Relaxed structures: ZrGe2SiO8

Films of ZrGe2SiO8 were cut with (010) or (100) faces. Each has the bulk's composition, and bare surfaces. Indices refer to the conventional cell of the ordered crystal (Cmmm). The in-plane lattice was held at the bulk's, and all atoms relaxed.

The (010) surface of ZrGe2SiO8 (Cmmm), 9.6 Å film, relaxed in r2SCAN (VASP):
36
Lattice="6.2034 0 0 0 5.9066 0 0 0 22.0356" pbc="T T F"
O 0 0 6.615
O 0 2.953 6.587
Ge 0 1.535 7.694
Ge 0 4.371 7.694
Zr 3.102 0 7.793
O 1.95 1.692 7.76
O 4.254 1.692 7.76
O 1.95 4.215 7.76
O 4.254 4.215 7.76
Si 3.102 2.953 8.086
O 0 0 8.963
O 0 2.953 9.185
O 3.102 0 9.824
O 3.102 2.953 9.767
Zr 0 0 11.018
Ge 3.102 1.521 11.018
O 1.252 1.637 11.018
O 4.951 1.637 11.018
Si 0 2.953 11.018
O 1.252 4.27 11.018
O 4.951 4.27 11.018
Ge 3.102 4.385 11.018
O 3.102 0 12.211
O 3.102 2.953 12.269
O 0 2.953 12.851
O 0 0 13.072
Si 3.102 2.953 13.95
Zr 3.102 0 14.243
Ge 0 1.535 14.342
O 1.95 1.692 14.276
O 4.254 1.692 14.276
O 1.95 4.215 14.276
O 4.254 4.215 14.276
Ge 0 4.371 14.342
O 0 0 15.42
O 0 2.953 15.449

The (010) surface of ZrGe2SiO8 (Cmmm), 9.6 Å film, relaxed in PBEsol (GPAW):
36
Lattice="6.2361 0 0 0 5.908 0 0 0 22.0356" pbc="T T F"
O 0 0 6.597
O 0 2.954 6.566
Ge 0 1.531 7.691
O 1.963 1.679 7.746
O 4.273 1.679 7.746
O 1.963 4.229 7.746
O 4.273 4.229 7.746
Ge 0 4.377 7.691
Zr 3.118 0 7.809
Si 3.118 2.954 8.066
O 0 0 8.97
O 0 2.954 9.176
O 3.118 0 9.819
O 3.118 2.954 9.766
Zr 0 0 11.018
Ge 3.118 1.519 11.018
O 1.253 1.624 11.018
O 4.983 1.624 11.018
Si 0 2.954 11.018
O 1.253 4.284 11.018
O 4.983 4.284 11.018
Ge 3.118 4.389 11.018
O 3.118 0 12.217
O 3.118 2.954 12.27
O 0 2.954 12.86
O 0 0 13.066
Si 3.118 2.954 13.97
Zr 3.118 0 14.227
Ge 0 1.531 14.345
O 1.963 1.679 14.29
O 4.273 1.679 14.29
O 1.963 4.229 14.29
O 4.273 4.229 14.29
Ge 0 4.377 14.345
O 0 0 15.438
O 0 2.954 15.47

The (100) surface of ZrGe2SiO8 (Cmmm), 9.3 Å film, relaxed in r2SCAN (VASP):
36
Lattice="5.9066 0 0 0 6.4199 0 0 0 21.637" pbc="T T F"
O 1.706 3.21 6.519
O 4.201 3.21 6.519
Zr 0 3.21 7.435
O 2.953 1.203 7.523
O 2.953 5.217 7.523
O 0 1.124 7.636
O 0 5.296 7.636
Si 2.953 3.21 7.655
Ge 1.53 0 7.821
Ge 4.376 0 7.821
O 1.652 3.21 8.931
O 4.255 3.21 8.931
O 1.666 0 9.611
O 4.24 0 9.611
Zr 0 0 10.819
Si 2.953 0 10.819
O 2.953 1.854 10.819
O 0 2.034 10.819
Ge 1.542 3.21 10.819
Ge 4.364 3.21 10.819
O 0 4.386 10.819
O 2.953 4.566 10.819
O 1.666 0 12.026
O 4.24 0 12.026
O 1.652 3.21 12.706
O 4.255 3.21 12.706
Ge 1.53 0 13.816
Ge 4.376 0 13.816
O 0 1.124 14.001
Si 2.953 3.21 13.982
O 0 5.296 14.001
O 2.953 1.203 14.114
O 2.953 5.217 14.114
Zr 0 3.21 14.202
O 1.706 3.21 15.118
O 4.201 3.21 15.118

The (100) surface of ZrGe2SiO8 (Cmmm), 9.3 Å film, relaxed in PBEsol (GPAW):
36
Lattice="5.908 0 0 0 6.4264 0 0 0 21.637" pbc="T T F"
O 1.691 3.213 6.503
O 4.217 3.213 6.503
Zr 0 3.213 7.427
O 2.954 1.211 7.494
O 2.954 5.216 7.494
O 0 1.133 7.604
Si 2.954 3.213 7.647
O 0 5.293 7.604
Ge 1.527 0 7.801
Ge 4.381 0 7.801
O 1.639 3.213 8.919
O 4.269 3.213 8.919
O 1.652 0 9.609
O 4.256 0 9.609
Zr 0 0 10.819
Si 2.954 0 10.819
O 2.954 1.857 10.819
O 0 2.027 10.819
Ge 1.538 3.213 10.819
Ge 4.37 3.213 10.819
O 0 4.399 10.819
O 2.954 4.57 10.819
O 1.652 0 12.028
O 4.256 0 12.028
O 1.639 3.213 12.718
O 4.269 3.213 12.718
Ge 1.527 0 13.837
Ge 4.381 0 13.837
O 0 1.133 14.034
Si 2.954 3.213 13.99
O 0 5.293 14.034
O 2.954 1.211 14.143
O 2.954 5.216 14.143
Zr 0 3.213 14.21
O 1.691 3.213 15.134
O 4.217 3.213 15.134
